Relaxed structures: AgBC4N4

In AgBC4N4, one C atom in 12 was replaced by F or Cl. All runs used one cell of 30 atoms, in which the atoms and the lattice relaxed.

AgBC4N4 (P-43m), relaxed in r2SCAN+D3(BJ)-ATM:
{"group": "P-43m", "cell": {"a": 5.724}, "sites": [["Ag", "1b", 0.5, 0.5, 0.5], ["B", "1a", 0, 0, 0], ["C", "4e", 0.1595, 0.1595, 0.8405], ["N", "4e", 0.2754, 0.2754, 0.7246]]}

F substituting for C in AgBC4N4 (P-43m), 1 in 12, spin-polarized, relaxed in r2SCAN:
30
Lattice="-5.8775 5.8775 0 5.6254 -0.252 5.6505 5.6869 5.6869 -5.9705" pbc="T T T"
F 0.923 6.8 -3.411
B 3.23 9.108 -2.61
C 1.884 3.722 -2.149
C -2.156 7.762 -2.149
C 3.856 7.891 -1.962
C 2.014 9.733 -1.962
N 6.953 4.315 -1.46
N 1.163 4.354 -1.514
N -1.523 7.04 -1.514
N 4.315 6.953 -1.46
Ag 5.342 11.219 -0.474
Ag 5.465 5.465 -0.382
Ag -0.291 5.587 -0.36
N 6.797 6.797 0.961
N 1.022 6.899 0.978
N 4.146 10.024 0.993
N 1.253 1.253 1.133
N -1.485 4.393 1.068
N 4.385 4.385 1.233
C 1.678 7.555 1.659
C 3.497 9.375 1.688
C 1.903 1.903 1.825
C 3.724 3.724 1.903
C -1.904 3.973 2.063
B 2.579 8.457 2.597
B 2.793 2.793 2.788
C 3.681 1.834 3.684
C 1.834 3.681 3.684
N 4.312 1.098 4.304
N 1.098 4.312 4.304

F substituting for C in AgBC4N4 (P-43m), 1 in 12, spin-polarized, relaxed in PBEsol:
30
Lattice="-5.7721 5.7721 0 5.6575 -0.1147 5.6656 5.7031 5.7031 -5.8313" pbc="T T T"
F 1.044 6.816 -3.566
B 3.322 9.094 -2.489
C 1.925 3.76 -2.067
C -2.012 7.697 -2.067
C 3.896 7.834 -1.888
C 2.062 9.668 -1.888
N 6.841 4.302 -1.428
N 1.223 4.418 -1.422
N 4.302 6.841 -1.428
N -1.354 6.995 -1.422
Ag 5.484 5.484 -0.282
Ag -0.082 5.69 -0.212
Ag 5.559 11.331 -0.218
N 6.806 6.806 0.773
N 1.201 6.973 1.045
N 4.324 10.096 1.103
N 1.243 1.243 1.241
N 4.378 4.378 1.241
N -1.251 4.521 1.191
C 1.851 7.623 1.749
C 3.665 9.437 1.791
C 1.905 1.905 1.924
C 3.723 3.723 1.934
C -1.742 4.03 2.127
B 2.747 8.519 2.695
B 2.81 2.81 2.853
C 3.722 1.883 3.754
C 1.883 3.722 3.754
N 4.385 1.184 4.396
N 1.184 4.385 4.396

Cl substituting for C in AgBC4N4 (P-43m), 1 in 12, spin-polarized, relaxed in r2SCAN:
30
Lattice="-5.7906 5.7906 0 5.6643 -0.1263 6.0053 5.4066 5.4066 -5.8699" pbc="T T T"
C 3.393 9.184 -3.748
Cl 1.366 7.156 -3.46
B 2.705 8.496 -2.548
C 1.667 3.498 -2.107
C -2.292 7.457 -2.107
C 3.593 7.546 -1.712
C 1.755 9.383 -1.712
N 1.022 4.186 -1.446
N -1.604 6.812 -1.446
N 6.767 4.189 -1.108
N 4.189 6.767 -1.108
Ag -0.271 5.519 -0.198
Ag 5.632 5.632 0.15
N 7.088 7.088 0.924
N -1.535 4.256 1.19
N 0.934 6.725 1.289
N 1.267 1.267 1.372
N 4.035 9.826 1.405
N 4.383 4.383 1.576
C 1.56 7.351 2.025
C 1.89 1.89 2.112
C 3.375 9.166 2.079
C 3.708 3.708 2.22
B 2.454 8.244 2.984
B 2.772 2.772 3.095
C 3.686 1.837 3.991
C 1.837 3.686 3.991
N 4.383 1.16 4.608
N 1.16 4.383 4.608
Ag -0.076 5.715 5.929

Cl substituting for C in AgBC4N4 (P-43m), 1 in 12, spin-polarized, relaxed in PBEsol:
30
Lattice="-5.7621 5.7621 0 5.6351 -0.127 5.8736 5.427 5.427 -5.7868" pbc="T T T"
C 3.425 9.187 -3.759
Cl 1.371 7.133 -3.454
B 2.732 8.495 -2.569
C 1.701 3.536 -2.055
C -2.226 7.463 -2.055
C 3.607 7.532 -1.74
C 1.77 9.369 -1.74
N 1.044 4.234 -1.406
N -1.528 6.806 -1.406
N 6.743 4.202 -1.133
N 4.202 6.743 -1.133
Ag -0.237 5.525 -0.184
Ag 5.556 5.556 0.07
N 6.995 6.995 0.812
N -1.497 4.265 1.113
N 0.96 6.722 1.225
N 1.246 1.246 1.341
N 4.074 9.836 1.334
N 4.36 4.36 1.487
C 1.594 7.356 1.958
C 3.408 9.17 2.008
C 1.878 1.878 2.078
C 3.69 3.69 2.154
B 2.488 8.251 2.911
B 2.765 2.765 3.047
C 3.684 1.837 3.94
C 1.837 3.684 3.94
N 4.39 1.159 4.56
N 1.159 4.39 4.56
Ag -0.086 5.676 5.825

Cl substituting for C in AgBC4N4 (P-43m), 1 in 12, spin-polarized, relaxed in r2SCAN+D3(BJ)-ATM:
30
Lattice="-5.7743 5.7743 0 5.5928 -0.1815 6.0548 5.2555 5.2555 -5.893" pbc="T T T"
N 4.095 4.095 -4.57
C 3.249 9.023 -3.665
Cl 1.237 7.012 -3.512
B 2.538 8.313 -2.497
C 1.608 3.436 -2.062
C -2.339 7.382 -2.062
C 3.395 7.337 -1.666
C 1.562 9.17 -1.666
N 0.959 4.119 -1.402
N -1.655 6.733 -1.402
N 6.536 3.972 -1.07
N 3.972 6.536 -1.07
Ag -0.329 5.445 -0.179
Ag 5.553 5.553 0.084
N 6.973 6.973 0.933
N 1.283 1.283 1.19
N -1.54 4.235 1.285
N 0.852 6.626 1.341
N 4.385 4.385 1.722
C 1.868 1.868 1.991
C 1.46 7.235 2.105
C 3.262 9.037 2.176
C 3.674 3.674 2.284
B 2.697 2.697 3.058
B 2.343 8.117 3.08
C 3.568 1.721 3.949
C 1.721 3.568 3.949
N 4.242 1.021 4.565
N 1.021 4.242 4.565
Ag -0.147 5.627 5.865

Cl substituting for C in AgBC4N4 (P-43m), 1 in 12, spin-polarized, relaxed in HSE06:
30
Lattice="-5.7946 5.7946 0 5.7354 -0.0592 6.0207 5.5506 5.5506 -5.8933" pbc="T T T"
C 3.512 9.306 -3.797
Cl 1.491 7.286 -3.436
B 2.785 8.58 -2.627
C 1.768 3.597 -2.097
C -2.197 7.563 -2.097
C 3.715 7.674 -1.766
C 1.88 9.51 -1.766
N 1.125 4.273 -1.43
N -1.522 6.92 -1.43
N 6.945 4.346 -1.144
N 4.346 6.945 -1.144
Ag -0.178 5.616 -0.097
Ag 5.752 5.752 0.207
N 7.237 7.237 0.963
N -1.487 4.308 1.257
N 1.095 6.889 1.333
N 1.301 1.301 1.378
N 4.212 10.007 1.447
N 4.429 4.429 1.519
C 1.728 7.522 2.049
C 1.935 1.935 2.091
C 3.549 9.344 2.107
C 3.758 3.758 2.162
B 2.624 8.419 3.004
B 2.829 2.829 3.052
C 3.746 1.902 3.955
C 1.902 3.746 3.955
N 4.432 1.238 4.589
N 1.238 4.432 4.589
Ag -0.024 5.771 5.964
